Relaxed structures: MnFe5

Films of MnFe5 with (100) faces were cut to different thicknesses. Each has the bulk's composition, and bare surfaces. Indices refer to the conventional cell of the ordered crystal (C2/m). On the cubic axes of the simpler crystal in which Mn and Fe aren't told apart, (100) is of the type {211}. The in-plane lattice was held at the bulk's, and all atoms relaxed.

The (100) surface of MnFe5 (C2/m), 3.4 Å film, spin-polarized, relaxed in PBEsol:
6
Lattice="4.8187 0 0 0 3.9365 0 0 0 15.277" pbc="T T F"
Fe 1.466 0 6.545
Fe 3.883 0 6.565
Fe 2.399 1.968 7.639
Mn 4.808 1.968 7.639
Fe 0.914 0 8.712
Fe 3.331 0 8.732

The (100) surface of MnFe5 (C2/m), 6.8 Å film, spin-polarized, relaxed in PBEsol:
12
Lattice="4.8187 0 0 0 3.9365 0 0 0 18.683" pbc="T T F"
Fe 1.494 0 6.579
Fe 3.901 0 6.607
Mn 0.004 1.968 7.63
Fe 2.419 1.968 7.594
Fe 0.789 0 8.776
Fe 3.192 0 8.808
Fe 1.59 1.968 9.907
Fe 4.004 1.968 9.875
Mn 2.374 0 11.053
Fe 4.778 0 11.089
Fe 0.884 1.968 12.104
Fe 3.295 1.968 12.076

The (100) surface of MnFe5 (C2/m), 10.2 Å film, spin-polarized, relaxed in PBEsol:
18
Lattice="4.8187 0 0 0 3.9365 0 0 0 22.089" pbc="T T F"
Fe 1.485 0 6.595
Fe 3.897 0 6.608
Fe 2.399 1.968 7.611
Mn 4.803 1.968 7.651
Fe 0.785 0 8.777
Fe 3.19 0 8.799
Fe 1.594 1.968 9.916
Fe 3.999 1.968 9.9
Mn 2.388 0 11.044
Fe 4.798 0 11.044
Fe 0.778 1.968 12.189
Fe 3.183 1.968 12.173
Fe 1.587 0 13.29
Fe 3.992 0 13.312
Mn 4.793 1.968 14.438
Fe 2.378 1.968 14.478
Fe 0.88 0 15.481
Fe 3.292 0 15.494

The (100) surface of MnFe5 (C2/m), 13.6 Å film, spin-polarized, relaxed in PBEsol:
24
Lattice="4.8187 0 0 0 3.9365 0 0 0 25.4949" pbc="T T F"
Fe 1.481 0 6.597
Fe 3.893 0 6.608
Fe 2.406 1.968 7.606
Mn 4.809 1.968 7.646
Fe 0.787 0 8.78
Fe 3.192 0 8.802
Fe 1.597 1.968 9.916
Fe 4 1.968 9.902
Mn 2.389 0 11.059
Fe 4.798 0 11.051
Fe 0.78 1.968 12.184
Fe 3.186 1.968 12.175
Fe 1.577 0 13.311
Fe 3.99 0 13.319
Fe 2.378 1.968 14.444
Mn 4.787 1.968 14.436
Fe 0.76 0 15.579
Fe 3.176 0 15.593
Fe 1.571 1.968 16.715
Fe 3.984 1.968 16.693
Mn 2.367 0 17.849
Fe 4.77 0 17.889
Fe 0.876 1.968 18.898
Fe 3.282 1.968 18.887
